Monoclinic HfSiN2O from first principles

HfSiN2O was derived from GeSiN2O (Cm; itself made from Si2N2O by substitution) by replacing Ge by Hf.

How was it computed?
PBE: plane-wave DFT (GPAW), gave the structure
PBE0@PBE: hybrid DFT (GPAW), at the PBE geometry
MACE-MPA-0: machine-learned potential, relaxed for itself
r2SCAN: meta-GGA DFT (VASP), at the PBE geometry

Computing times, on virtual CPUs of a shared server
Method | k-points | One run
PBE (GPAW) | 5×5×5 | 8 min on 2 CPUs
r2SCAN (VASP) | 5×5×5 | not given
PBE0@PBE (GPAW) | 3×3×3 | 3.5 min on 2 CPUs
MACE-MPA-0 | n/a | under 1 s on 1 CPU
One run is the wall time to compute the 10-atom cell from scratch, at fixed geometry with those k-points, plus any analysis of its bands, orbitals and charges, which differs between methods.

Where are the atoms?
Monoclinic, Cm (No. 8), with a = 5.535 Å, b = 9.901 Å, c = 5.385 Å, β = 99.6°
N 4b (0.468, 0.248, 0.385), 4b (0.129, 0.190, 0.914)
O 2a (0.661, 0, 0.756), 2a (0.191, 0, 0.307)
Si 4b (0.191, 0.166, 0.230)
Hf 4b (0.285, 0.323, 0.697)

Hf has 4 N at 2.04 to 2.33 and 1 O at 1.93 Å; Si has 3 N at 1.70 to 1.82 and 1 O at 1.69 Å.

What does the calculation predict?
Property | Method and value
Band gap (eV) | PBE gives 3.14, PBE0@PBE gives 5.24, r2SCAN gives 3.55
Formation energy (eV/atom) | PBE gives −1.692, MACE-MPA-0 gives −1.877
Volume per atom (Å³) | PBE gives 14.55, MACE-MPA-0 gives 14.31
Bulk modulus (GPa) | MACE-MPA-0 gives 96
Harmonic-mean electron mass (m_e) | PBE gives 1.137

In PBE the gap is direct; the valence edge is mainly N p; the conduction edge is mainly Hf d.

What is known of its stability?
At 0 K, MACE-MPA-0 finds no imaginary vibration in a supercell of 80 atoms.